Relaxed structures: ZrMo3S5Te3

In ZrMo3S5Te3, one S atom in 20 (site 4 of 5) was replaced by P, As or Se. All runs used one cell of 48 atoms, in which the atoms and the lattice relaxed.

ZrMo3S5Te3 (P3m1), spin-polarized, relaxed in rVV10:
{"group": "P3m1", "cell": {"a": 3.403, "c": 26.318}, "sites": [["Mo", "1b", "1/3", "2/3", 0.6373], ["Mo", "1c", "2/3", "1/3", 0.3865], ["Mo", "1c", "2/3", "1/3", 0.8638], ["S", "1b", "1/3", "2/3", 0.4428], ["S", "1b", "1/3", "2/3", 0.806], ["S", "1b", "1/3", "2/3", 0.9215], ["S", "1c", "2/3", "1/3", 0.193], ["S", "1c", "2/3", "1/3", 0.6931], ["Te", "1b", "1/3", "2/3", 0.3132], ["Te", "1c", "2/3", "1/3", 0.0459], ["Te", "1c", "2/3", "1/3", 0.5638], ["Zr", "1b", "1/3", "2/3", 0.133]]}

ZrMo3S5Te3 (P3m1), spin-polarized, relaxed in HSE06+D3(BJ):
{"group": "P3m1", "cell": {"a": 3.273, "c": 25.215}, "sites": [["Mo", "1a", 0, 0, 0.1359], ["Mo", "1a", 0, 0, 0.6132], ["Mo", "1c", "2/3", "1/3", 0.364], ["S", "1a", 0, 0, 0.3062], ["S", "1a", 0, 0, 0.8032], ["S", "1c", "2/3", "1/3", 0.0765], ["S", "1c", "2/3", "1/3", 0.1955], ["S", "1c", "2/3", "1/3", 0.5552], ["Te", "1a", 0, 0, 0.4392], ["Te", "1a", 0, 0, 0.9569], ["Te", "1c", "2/3", "1/3", 0.6883], ["Zr", "1c", "2/3", "1/3", 0.8659]]}

P substituting for S (site 4 of 5) in ZrMo3S5Te3 (P3m1), 1 in 20, spin-polarized, relaxed in r2SCAN+D3(BJ):
{"group": "P3m1", "cell": {"a": 6.714, "c": 26.113}, "sites": [["Mo", "1a", 0, 0, 0.1361], ["Mo", "1a", 0, 0, 0.614], ["Mo", "1b", "1/3", "2/3", 0.3633], ["Mo", "3d", 0, 0.5, 0.1361], ["Mo", "3d", 0.0001, 0.5, 0.6139], ["Mo", "3d", 0.3333, 0.1667, 0.3633], ["P", "1a", 0, 0, 0.8067], ["S", "1a", 0, 0, 0.3077], ["S", "1b", "1/3", "2/3", 0.0787], ["S", "1b", "1/3", "2/3", 0.1934], ["S", "1b", "1/3", "2/3", 0.558], ["S", "3d", 0.0007, 0.5003, 0.8074], ["S", "3d", 0.3333, 0.1666, 0.1934], ["S", "3d", 0.3333, 0.1667, 0.558], ["S", "3d", 0.3334, 0.1667, 0.0787], ["S", "3d", 0.5, 0, 0.3077], ["Te", "1a", 0, 0, 0.4358], ["Te", "1a", 0, 0, 0.9525], ["Te", "1b", "1/3", "2/3", 0.6863], ["Te", "3d", 0.3332, 0.1666, 0.6864], ["Te", "3d", 0.5, 0, 0.4358], ["Te", "3d", 0.5003, 0.0005, 0.9525], ["Zr", "1b", "1/3", "2/3", 0.8678], ["Zr", "3d", 0.3311, 0.1656, 0.8666]]}

P substituting for S (site 4 of 5) in ZrMo3S5Te3 (P3m1), 1 in 20, spin-polarized, relaxed in rVV10:
{"group": "P3m1", "cell": {"a": 6.816, "c": 26.32}, "sites": [["Mo", "1a", 0, 0, 0.1362], ["Mo", "1a", 0, 0, 0.6136], ["Mo", "1b", "1/3", "2/3", 0.3627], ["Mo", "3d", 0, 0.5, 0.1362], ["Mo", "3d", 0, 0.5, 0.6135], ["Mo", "3d", 0.3333, 0.1667, 0.3627], ["P", "1a", 0, 0, 0.8065], ["S", "1a", 0, 0, 0.3069], ["S", "1b", "1/3", "2/3", 0.0785], ["S", "1b", "1/3", "2/3", 0.1939], ["S", "1b", "1/3", "2/3", 0.5573], ["S", "3d", 0.0005, 0.5002, 0.8074], ["S", "3d", 0.3332, 0.1666, 0.5574], ["S", "3d", 0.3333, 0.1666, 0.1939], ["S", "3d", 0.3334, 0.1667, 0.0785], ["S", "3d", 0.5, 0, 0.3069], ["Te", "1a", 0, 0, 0.4361], ["Te", "1a", 0, 0, 0.9537], ["Te", "1b", "1/3", "2/3", 0.6867], ["Te", "3d", 0, 0.5, 0.4361], ["Te", "3d", 0.3333, 0.1667, 0.6869], ["Te", "3d", 0.5002, 0.0004, 0.9536], ["Zr", "1b", "1/3", "2/3", 0.8679], ["Zr", "3d", 0.3309, 0.1654, 0.8668]]}

As substituting for S (site 4 of 5) in ZrMo3S5Te3 (P3m1), 1 in 20, spin-polarized, relaxed in r2SCAN+D3(BJ):
{"group": "P3m1", "cell": {"a": 6.704, "c": 26.214}, "sites": [["As", "1a", 0, 0, 0.8002], ["Mo", "1a", 0, 0, 0.1367], ["Mo", "1a", 0, 0, 0.6133], ["Mo", "1b", "1/3", "2/3", 0.3632], ["Mo", "3d", 0, 0.5, 0.1368], ["Mo", "3d", 0.0002, 0.5001, 0.6131], ["Mo", "3d", 0.3333, 0.1667, 0.3632], ["S", "1a", 0, 0, 0.3078], ["S", "1b", "1/3", "2/3", 0.0796], ["S", "1b", "1/3", "2/3", 0.1939], ["S", "1b", "1/3", "2/3", 0.5573], ["S", "3d", 0, 0.5, 0.3078], ["S", "3d", 0.3331, 0.1665, 0.5574], ["S", "3d", 0.3333, 0.1666, 0.1939], ["S", "3d", 0.3334, 0.1667, 0.0796], ["S", "3d", 0.5009, 0.0018, 0.8082], ["Te", "1a", 0, 0, 0.4355], ["Te", "1a", 0, 0, 0.9546], ["Te", "1b", "1/3", "2/3", 0.6854], ["Te", "3d", 0.0011, 0.5005, 0.9538], ["Te", "3d", 0.3338, 0.1669, 0.6854], ["Te", "3d", 0.5, 0, 0.4355], ["Zr", "1b", "1/3", "2/3", 0.8674], ["Zr", "3d", 0.3278, 0.1639, 0.867]]}

As substituting for S (site 4 of 5) in ZrMo3S5Te3 (P3m1), 1 in 20, spin-polarized, relaxed in rVV10:
{"group": "P3m1", "cell": {"a": 6.815, "c": 26.38}, "sites": [["As", "1a", 0, 0, 0.8017], ["Mo", "1a", 0, 0, 0.1365], ["Mo", "1a", 0, 0, 0.6132], ["Mo", "1b", "1/3", "2/3", 0.3625], ["Mo", "3d", 0, 0.5, 0.1365], ["Mo", "3d", 0.0004, 0.5002, 0.6131], ["Mo", "3d", 0.3333, 0.1667, 0.3626], ["S", "1a", 0, 0, 0.3069], ["S", "1b", "1/3", "2/3", 0.079], ["S", "1b", "1/3", "2/3", 0.1941], ["S", "1b", "1/3", "2/3", 0.557], ["S", "3d", 0.3332, 0.1666, 0.557], ["S", "3d", 0.3333, 0.1666, 0.1941], ["S", "3d", 0.3334, 0.1667, 0.0789], ["S", "3d", 0.5, 0, 0.3069], ["S", "3d", 0.5003, 0.0005, 0.8082], ["Te", "1a", 0, 0, 0.4358], ["Te", "1a", 0, 0, 0.9543], ["Te", "1b", "1/3", "2/3", 0.6864], ["Te", "3d", 0.0007, 0.5004, 0.9543], ["Te", "3d", 0.3337, 0.1669, 0.6862], ["Te", "3d", 0.5, 0, 0.4358], ["Zr", "1b", "1/3", "2/3", 0.8677], ["Zr", "3d", 0.3332, 0.1666, 0.8681]]}

As substituting for S (site 4 of 5) in ZrMo3S5Te3 (P3m1), 1 in 20, spin-polarized, relaxed in HSE06+D3(BJ) (doubtful):
{"group": "P3m1", "cell": {"a": 6.547, "c": 25.244}, "sites": [["As", "1a", 0, 0, 0.7965], ["Mo", "1a", 0, 0, 0.1362], ["Mo", "1a", 0, 0, 0.6134], ["Mo", "1b", "1/3", "2/3", 0.3642], ["Mo", "3d", 0.0004, 0.5002, 0.613], ["Mo", "3d", 0.3333, 0.1666, 0.3642], ["Mo", "3d", 0.5, 0, 0.1362], ["S", "1a", 0, 0, 0.3065], ["S", "1b", "1/3", "2/3", 0.0768], ["S", "1b", "1/3", "2/3", 0.1958], ["S", "1b", "1/3", "2/3", 0.555], ["S", "3d", 0.333, 0.1665, 0.5552], ["S", "3d", 0.3332, 0.1666, 0.1958], ["S", "3d", 0.3335, 0.1668, 0.0768], ["S", "3d", 0.5, 0, 0.3065], ["S", "3d", 0.501, 0.002, 0.8039], ["Te", "1a", 0, 0, 0.4394], ["Te", "1a", 0, 0, 0.9564], ["Te", "1b", "1/3", "2/3", 0.6883], ["Te", "3d", 0, 0.5, 0.4393], ["Te", "3d", 0.0017, 0.5009, 0.9561], ["Te", "3d", 0.334, 0.167, 0.6881], ["Zr", "1b", "1/3", "2/3", 0.8659], ["Zr", "3d", 0.3305, 0.1652, 0.8666]]}

Se substituting for S (site 4 of 5) in ZrMo3S5Te3 (P3m1), 1 in 20, spin-polarized, relaxed in r2SCAN+D3(BJ):
{"group": "P3m1", "cell": {"a": 6.698, "c": 26.258}, "sites": [["Mo", "1a", 0, 0, 0.1369], ["Mo", "1a", 0, 0, 0.6128], ["Mo", "1b", "1/3", "2/3", 0.363], ["Mo", "3d", 0, 0.5, 0.1369], ["Mo", "3d", 0.0001, 0.5001, 0.6125], ["Mo", "3d", 0.3333, 0.1667, 0.363], ["S", "1a", 0, 0, 0.3077], ["S", "1b", "1/3", "2/3", 0.0798], ["S", "1b", "1/3", "2/3", 0.194], ["S", "1b", "1/3", "2/3", 0.5568], ["S", "3d", 0, 0.5, 0.3077], ["S", "3d", 0.0004, 0.5002, 0.808], ["S", "3d", 0.333, 0.1665, 0.5569], ["S", "3d", 0.3333, 0.1666, 0.0798], ["S", "3d", 0.3333, 0.1667, 0.194], ["Se", "1a", 0, 0, 0.8017], ["Te", "1a", 0, 0, 0.4353], ["Te", "1a", 0, 0, 0.9544], ["Te", "1b", "1/3", "2/3", 0.6848], ["Te", "3d", 0.0009, 0.5005, 0.9552], ["Te", "3d", 0.3343, 0.1672, 0.6847], ["Te", "3d", 0.5, 0, 0.4353], ["Zr", "1b", "1/3", "2/3", 0.8673], ["Zr", "3d", 0.3357, 0.1679, 0.8677]]}

Se substituting for S (site 4 of 5) in ZrMo3S5Te3 (P3m1), 1 in 20, spin-polarized, relaxed in rVV10:
{"group": "P3m1", "cell": {"a": 6.812, "c": 26.413}, "sites": [["Mo", "1a", 0, 0, 0.1366], ["Mo", "1a", 0, 0, 0.6127], ["Mo", "1b", "1/3", "2/3", 0.3624], ["Mo", "3d", 0.0003, 0.5002, 0.6125], ["Mo", "3d", 0.3333, "1/6", 0.3624], ["Mo", "3d", 0.5, 0, 0.1366], ["S", "1a", 0, 0, 0.3068], ["S", "1b", "1/3", "2/3", 0.0791], ["S", "1b", "1/3", "2/3", 0.1941], ["S", "1b", "1/3", "2/3", 0.5565], ["S", "3d", 0.0012, 0.5006, 0.8086], ["S", "3d", 0.3331, 0.1666, 0.5566], ["S", "3d", 0.3333, 0.1666, 0.0791], ["S", "3d", 0.3334, 0.1667, 0.1941], ["S", "3d", 0.5, 0, 0.3068], ["Se", "1a", 0, 0, 0.8025], ["Te", "1a", 0, 0, 0.4356], ["Te", "1a", 0, 0, 0.9543], ["Te", "1b", "1/3", "2/3", 0.6858], ["Te", "3d", 0.0008, 0.5004, 0.9554], ["Te", "3d", 0.3341, 0.167, 0.6856], ["Te", "3d", 0.5, 0, 0.4356], ["Zr", "1b", "1/3", "2/3", 0.8679], ["Zr", "3d", 0.3383, 0.1691, 0.8688]]}

Se substituting for S (site 4 of 5) in ZrMo3S5Te3 (P3m1), 1 in 20, spin-polarized, relaxed in HSE06+D3(BJ):
{"group": "P3m1", "cell": {"a": 6.549, "c": 25.279}, "sites": [["Mo", "1a", 0, 0, 0.1365], ["Mo", "1a", 0, 0, 0.6127], ["Mo", "1b", "1/3", "2/3", 0.3637], ["Mo", "3d", 0.0003, 0.5001, 0.6123], ["Mo", "3d", 0.3333, 0.1667, 0.3637], ["Mo", "3d", 0.5, 0, 0.1365], ["S", "1a", 0, 0, 0.3061], ["S", "1b", "1/3", "2/3", 0.0773], ["S", "1b", "1/3", "2/3", 0.196], ["S", "1b", "1/3", "2/3", 0.5544], ["S", "3d", 0, 0.5, 0.3061], ["S", "3d", 0.333, 0.1665, 0.5545], ["S", "3d", 0.3333, 0.1667, 0.1959], ["S", "3d", 0.3333, 0.1667, 0.0772], ["S", "3d", 0.5001, 0.0003, 0.8043], ["Se", "1a", 0, 0, 0.7984], ["Te", "1a", 0, 0, 0.4387], ["Te", "1a", 0, 0, 0.9573], ["Te", "1b", "1/3", "2/3", 0.6874], ["Te", "3d", 0.001, 0.5005, 0.9578], ["Te", "3d", 0.3347, 0.1673, 0.6872], ["Te", "3d", 0.5, 0, 0.4387], ["Zr", "1b", "1/3", "2/3", 0.8665], ["Zr", "3d", 0.3358, 0.1679, 0.8671]]}
